Relaxed structures: Si3C2Ge

In Si3C2Ge, every Si atom was replaced by Sn or Pb. Each began in the structure of Si3C2Ge, and the atoms and the lattice relaxed within its symmetry.

Si3C2Ge (P3m1), unstable to distortion according to a learned potential, relaxed in rev-vdW-DF2 (VASP):
{"group": "P3m1", "cell": {"a": 3.031, "c": 21.101}, "sites": [["C", "1b", "1/3", "2/3", 0.9585], ["C", "1c", "2/3", "1/3", 0.0793], ["C", "1c", "2/3", "1/3", 0.4596], ["C", "1c", "2/3", "1/3", 0.8379], ["Ge", "1b", "1/3", "2/3", 0.2293], ["Ge", "1b", "1/3", "2/3", 0.6098], ["Si", "1b", "1/3", "2/3", 0.1103], ["Si", "1b", "1/3", "2/3", 0.49], ["Si", "1b", "1/3", "2/3", 0.8686], ["Si", "1c", "2/3", "1/3", 0.3696], ["Si", "1c", "2/3", "1/3", 0.7477], ["Si", "1c", "2/3", "1/3", 0.9893]]}

Sn3C2Ge (P3m1), relaxed in rev-vdW-DF2 (VASP):
{"group": "P3m1", "cell": {"a": 3.778, "c": 19.445}, "sites": [["C", "1b", "1/3", "2/3", 0.9582], ["C", "1c", "2/3", "1/3", 0.1066], ["C", "1c", "2/3", "1/3", 0.4586], ["C", "1c", "2/3", "1/3", 0.8098], ["Ge", "1b", "1/3", "2/3", 0.2776], ["Ge", "1b", "1/3", "2/3", 0.6294], ["Sn", "1b", "1/3", "2/3", 0.1404], ["Sn", "1b", "1/3", "2/3", 0.4925], ["Sn", "1b", "1/3", "2/3", 0.8441], ["Sn", "1c", "2/3", "1/3", 0.3444], ["Sn", "1c", "2/3", "1/3", 0.6961], ["Sn", "1c", "2/3", "1/3", 0.9923]]}

Pb3C2Ge (P3m1), unstable to distortion according to a learned potential, relaxed in rev-vdW-DF2 (VASP):
{"group": "P3m1", "cell": {"a": 3.71, "c": 23.104}, "sites": [["C", "1b", "1/3", "2/3", 0.9533], ["C", "1c", "2/3", "1/3", 0.0874], ["C", "1c", "2/3", "1/3", 0.4642], ["C", "1c", "2/3", "1/3", 0.8183], ["Ge", "1b", "1/3", "2/3", 0.2489], ["Ge", "1b", "1/3", "2/3", 0.6319], ["Pb", "1b", "1/3", "2/3", 0.1252], ["Pb", "1b", "1/3", "2/3", 0.4988], ["Pb", "1b", "1/3", "2/3", 0.8539], ["Pb", "1c", "2/3", "1/3", 0.362], ["Pb", "1c", "2/3", "1/3", 0.7177], ["Pb", "1c", "2/3", "1/3", 0.9887]]}
